Relaxed structures: LaAgO2

Hydrostatic pressure was applied to LaAgO2. The atoms and the lattice relaxed at each pressure.

LaAgO2 (P63/mmc), relaxed in PBE (VASP):
{"group": "P6_3/mmc", "cell": {"a": 3.836, "c": 12.362}, "sites": [["Ag", "2c", "1/3", "2/3", 0.25], ["La", "2a", 0, 0, 0], ["O", "4f", "1/3", "2/3", 0.0839]]}

LaAgO2 (P63/mmc), at 5 GPa, relaxed in PBE (VASP):
{"group": "P6_3/mmc", "cell": {"a": 3.764, "c": 12.219}, "sites": [["Ag", "2c", "1/3", "2/3", 0.25], ["La", "2a", 0, 0, 0], ["O", "4f", "1/3", "2/3", 0.0844]]}

LaAgO2 (P63/mmc), at 10 GPa, relaxed in PBE (VASP):
{"group": "P6_3/mmc", "cell": {"a": 3.704, "c": 12.112}, "sites": [["Ag", "2c", "1/3", "2/3", 0.25], ["La", "2a", 0, 0, 0], ["O", "4f", "1/3", "2/3", 0.0849]]}

LaAgO2 (P63/mmc), at 20 GPa, relaxed in PBE (VASP):
{"group": "P6_3/mmc", "cell": {"a": 3.604, "c": 11.966}, "sites": [["Ag", "2c", "1/3", "2/3", 0.25], ["La", "2a", 0, 0, 0], ["O", "4f", "1/3", "2/3", 0.086]]}
